Tetragonal HfNi2B2 from first principles

The starting structure is a calculated one from the Alexandria database (agm002254631).

Method
The geometry is from r2SCAN (our DFT code, 500 eV cutoff) under symmetry constraints. Values from PBEsol (our DFT code) follow a separate relaxation.

Computing times, on virtual CPUs of a shared AMD EPYC server
Method | k-points | One run
r2SCAN (our DFT code) | 11×11×11 | 26 s on 1 CPU
PBEsol (our DFT code) | 11×11×11 | 28 s on 1 CPU
rMS-RPBEl (VASP) | 11×11×11 | not given
r2SCAN+rVV10 (our DFT code) | 11×11×11 | 25 s on 1 CPU
HSE06 (our DFT code) | 9×9×9 | 40 s on 4 CPUs
HSE12+SOC (our DFT code) | 9×9×9 | 84 s on 16 CPUs
RPA@r2SCAN (VASP) | n/a | not given
PBEsol+DMFT (w2dynamics) | 18×18×18 | not given
One run is the wall time to compute the 5-atom cell from scratch, at fixed geometry with those k-points, plus any analysis of its bands, orbitals and charges, which differs between methods. The RPA's time for a cell covers about twenty starts of its program, on the primitive cell and several k-meshes, which count as one run. DMFT's k-points and times are for primitive cells, which can have fewer atoms, and one run covers its bands and all the iterations of its loop.

The properties listed below are for a state with no moment on Ni. The plasma energy is the unscreened one, from the bands' slopes on the Fermi surface, which was sampled on a fine grid of its own, and not on the k-mesh. It is not the plasmon's energy, which is shifted by transitions between bands. Among metals that have been measured, Drude fits to optical data mostly come within 10% of such values for simple and noble metals. They are up to about 40% lower for transition metals and their compounds, and lower still for strongly correlated ones. The mean over directions is a root mean square, and can be far from the value in any one direction: here the values in the basal plane and along c differ by a factor of up to 1.7. Spin-orbit coupling can matter with Hf: in tests on metals with 5d elements, it lowered the plasma energy by 5% typically and 17% at most. The resistivity is only the part that phonons cause in a perfect, ordered crystal, by the Boltzmann equation with harmonic phonons and no thermal expansion. In tests, half of 74 compounds measured 1.1 to 2 times r2SCAN's value, or 1.2 to 2.1 times PBEsol's, in part from their defects. A quarter measured more, carbides often several times as much, and a few about a third less than was computed. Spin-orbit coupling is left out, and can matter with Hf: in tests with Ta, W, Re, Ir and Pt, leaving it out put the resistivity 4 to 36% low. The mean over directions is the inverse of the mean conductivity, and is near a polycrystal's value.

Structure
The crystal is tetragonal, I4/mmm (No. 139), with a = 3.406 Å, c = 8.701 Å. Its sites are B 4e (0, 0, 0.399); Ni 4d (0, 1/2, 1/4); Hf 2a (0, 0, 0).

Properties
Method | Formation energy (eV/atom) | Volume per atom (Å³) | Resistivity from phonons at 300 K (mean over directions), in μΩ cm | Drude plasma energy (mean over directions), in eV
r2SCAN | −0.676 | 10.09 | 13.2 | 4.91
PBEsol | −0.707 | 9.99 | 12.9 | 4.91

It has no band gap in r2SCAN. It has none in HSE06 or HSE12+SOC either. Dynamical mean-field theory (PBEsol+DMFT in w2dynamics; U = 8.5 eV and J = 0.93 eV on Ni d) describes the paramagnet at 600 K. Such results depend on U and J. The paramagnet is a Fermi liquid. It has a mass enhancement of 1.2 and no large unscreened d moment.

Stability
At 0 K, r2SCAN finds no imaginary vibration in a supercell of 320 atoms. The RPA's numerical error is about 5 meV per atom in a crystal with a clear gap and 15 in one without, or at times three times that, so it doesn't resolve smaller differences. Its formation energies count from magnetic elements whose own energies can be 0.1 to 0.2 eV per atom off. In RPA@r2SCAN (VASP), at the r2SCAN geometry, this crystal's formation energy from the elements is −0.598 eV/atom.